Hexagonal LaIrAl from first principles

This crystal was modelled from UIrAl (P-62m) by replacing U by La.

How was it computed?
Structure relaxed by PBEsol in our DFT code. Also run on that structure: the hybrid HSE06 (our DFT code) and the hybrid HSEsol (our DFT code). Relaxed separately: the machine-learned potential SevenNet-l3i5.

Computing times, on virtual CPUs of a shared Intel Xeon server
Method | k-points | One run
PBEsol (our DFT code) | 6×6×8 | 85 s on 1 CPU
r2SCAN (VASP) | 6×6×8 | not given
HSE06 (our DFT code) | 6×6×8 | 4.3 min on 8 CPUs
HSEsol (our DFT code) | 6×6×8 | 5.3 min on 8 CPUs
SevenNet-l3i5 | n/a | under 1 s on 1 CPU
One run is the wall time to compute the 9-atom cell from scratch, at fixed geometry with those k-points, plus any analysis of its bands, orbitals and charges, which differs between methods.

HSE06 tends to make a metal's bands too wide and its moments too large, so a GGA is often nearer to measurement. HSEsol tends to make a metal's bands too wide and its moments too large, so a GGA is often nearer to measurement. HSEsol is HSE06's screened hybrid on PBEsol in place of PBE. The density of states is a broadened average over interpolated bands, and can be 20% or more from the value at the Fermi level itself.

Where are the atoms?
Hexagonal, P-62m (No. 189), with a = 7.026 Å, c = 4.277 Å
Al 3f (0, 0.2305, 0)
Ir 2c (1/3, 2/3, 0), 1b (0, 0, 1/2)
La 3g (0, 0.5813, 1/2)

What does the calculation predict?
Property | Method and value
Formation energy (eV/atom) | PBEsol gives −0.765, SevenNet-l3i5 gives −0.839
Volume per atom (Å³) | PBEsol gives 20.32, SevenNet-l3i5 gives 21.13
Bulk modulus (GPa) | SevenNet-l3i5 gives 103
Density of states at E_F (states/eV per atom) | PBEsol gives 0.72, HSE06 gives 0.53, HSEsol gives 0.53

It has no band gap in PBEsol, and the states at the Fermi level are mainly La d, Al p and Ir d. It has none in HSE06 or HSEsol either.

What is known of its stability?
At 0 K, SevenNet-l3i5 finds no imaginary vibration in a supercell of 18 atoms.